Relaxed structures: ScBi2AlO6

In ScBi2AlO6, one Bi atom in 6 (site 1 of 2) was replaced by Ge, Sn or Pb. All runs used one cell of 30 atoms, in which the atoms and the lattice relaxed.

Ge substituting for Bi (site 1 of 2) in ScBi2AlO6 (R3), 1 in 6, spin-polarized, relaxed in PBEsol:
30
Lattice="-5.4888 0 0 -2.7444 4.7535 0 0 0 -13.899" pbc="T T T"
O -4.539 1.958 -13.297
O -7.012 2.952 -13.297
O -4.915 4.596 -13.297
Sc -2.744 1.584 -12.384
Bi -5.489 3.169 -11.507
O -3.906 0.489 -10.895
O -1.215 1.126 -10.895
O -3.112 3.139 -10.895
Al 0 0 -9.987
Bi -2.744 1.584 -9.265
O -5.154 1.45 -8.692
O -7.145 3.738 -8.692
O -4.168 4.318 -8.692
Sc -5.489 3.169 -7.707
Bi 0 0 -6.934
O -6.685 2.089 -6.256
O -3.955 2.673 -6.256
O -5.826 4.745 -6.256
Al -2.744 1.584 -5.305
Bi -5.489 3.169 -4.628
O -1.668 0.558 -4.027
O -4.172 1.166 -4.027
O -2.393 3.03 -4.027
Sc 0 0 -3.088
Bi -2.744 1.584 -2.228
O -5.86 1.531 -1.561
O -3.885 3.666 -1.561
O -6.722 4.309 -1.561
Al -5.489 3.169 -0.593
Ge 0 0 -0.266

Sn substituting for Bi (site 1 of 2) in ScBi2AlO6 (R3), 1 in 6, spin-polarized, relaxed in PBEsol:
30
Lattice="-5.5123 0 0 -2.7561 4.7738 0 0 0 -13.8308" pbc="T T T"
O -4.53 2.015 -13.232
O -7.014 2.915 -13.232
O -4.993 4.617 -13.232
Sc -2.756 1.591 -12.282
Bi -5.512 3.183 -11.434
O -3.928 0.486 -10.847
O -1.213 1.129 -10.847
O -3.127 3.159 -10.847
Al 0 0 -9.918
Bi -2.756 1.591 -9.177
O -5.153 1.454 -8.649
O -7.189 3.735 -8.649
O -4.195 4.358 -8.649
Sc -5.512 3.183 -7.661
Bi 0 0 -6.865
O -6.707 2.082 -6.243
O -3.962 2.698 -6.243
O -5.868 4.768 -6.243
Al -2.756 1.591 -5.293
Bi -5.512 3.183 -4.575
O -1.68 0.547 -4.029
O -4.198 1.181 -4.029
O -2.39 3.045 -4.029
Sc 0 0 -3.05
Bi -2.756 1.591 -2.239
O -5.889 1.581 -1.612
O -3.937 3.657 -1.612
O -6.711 4.309 -1.612
Al -5.512 3.183 -0.669
Sn 0 0 -0.057
